Sc3Rh2Ag3 (P-62m)

This crystal was modelled from Sc3Co2Zn3 (P-62m) by replacing Zn by Ag, then replacing Co by Rh.

Method
We optimised the atoms and lattice with plane-wave r2SCAN, keeping the symmetry. For comparison we relaxed it with PBEsol and the machine-learned potential SevenNet-l3i5.

Computing times, on virtual CPUs of a shared AMD EPYC server
Method | k-points | One run
r2SCAN | 6×6×11 | 57 s on 1 CPU
PBEsol | 6×6×11 | 50 s on 1 CPU
r2SCAN (second run) | 6×6×11 | 50 s on 1 CPU
SevenNet-l3i5 | n/a | under 1 s on 1 CPU
One run is the wall time to compute the 8-atom cell from scratch, at fixed geometry with those k-points, plus any analysis of its bands, orbitals and charges, which differs between methods.

r2SCAN: This metal's shear constants change too much with the k-mesh or smearing to give. The density of states is a broadened average over interpolated bands, and can be 20% or more from the value at the Fermi level itself.

Structure
The crystal is hexagonal, P-62m (No. 189), with a = 7.262 Å, c = 3.186 Å. Its sites are Sc 3f (0, 0.5818, 0); Rh 2d (1/3, 2/3, 1/2); Ag 3g (0, 0.2256, 1/2).

Properties
Property | Method and value
Formation energy (eV/atom) | r2SCAN gives −0.570, PBEsol gives −0.536, SevenNet-l3i5 gives −0.602
Volume per atom (Å³) | r2SCAN gives 18.19, PBEsol gives 17.67, SevenNet-l3i5 gives 18.89
Bulk modulus (GPa) | r2SCAN gives 106, PBEsol gives 111, SevenNet-l3i5 gives 100
Density of states at E_F (states/eV per atom) | r2SCAN gives 0.53, PBEsol gives 0.57

It has no band gap in r2SCAN.

Stability
At 0 K, PBEsol finds no imaginary vibration at the zone centre.